RbNbSe3 (Amm2)

This crystal was built from KNbO3 (Amm2) by replacing K by Rb, then replacing O by Se.

Method
Structure relaxed by PBEsol in the program ABINIT. Also run on that structure: the hybrid HSEsol (VASP). Relaxed separately: the machine-learned potential SevenNet-l3i5.

Computing times, on virtual CPUs of a shared server
Method | k-points | One run
PBEsol (ABINIT) | 6×5×5 | 3 min on 16 CPUs
HSEsol (VASP) | 3×3×3 | not given
SevenNet-l3i5 | n/a | under 1 s on 1 CPU
One run is the wall time to compute the 5-atom cell from scratch, at fixed geometry with those k-points, plus any analysis of its bands, orbitals and charges, which differs between methods.

Structure
{"space_group": "Amm2 (No. 38)", "abc_angstrom": [4.837, 7.269, 7.697], "angles": [90, 90, 90], "sites": [["Se", "4d", 0, 0.255, 0.2274], ["Se", "2b", 0.5, 0, 0.9265], ["Rb", "2b", 0.5, 0, 0.4716], ["Nb", "2a", 0, 0, 0.0392]]}

Nb has 6 Se at 2.35 to 2.99 Å.

Properties
Band gap (eV): PBEsol gives 0.00, HSEsol gives 0.22
Formation energy (eV/atom): PBEsol gives −0.807, SevenNet-l3i5 gives −0.801
Volume per atom (Å³): PBEsol gives 27.06, SevenNet-l3i5 gives 28.61
Bulk modulus (GPa): SevenNet-l3i5 gives 44
Highest TO phonon at Γ (cm⁻¹): SevenNet-l3i5 gives 264

It has no band gap in PBEsol. RPBE in the program Quantum ESPRESSO has no result, as its relaxation didn't settle in 14 steps. PBE in the program VASP has no result, as it relaxes the crystal to another structure.

Stability
At 0 K, PBEsol in the program VASP finds no imaginary vibration at the zone centre.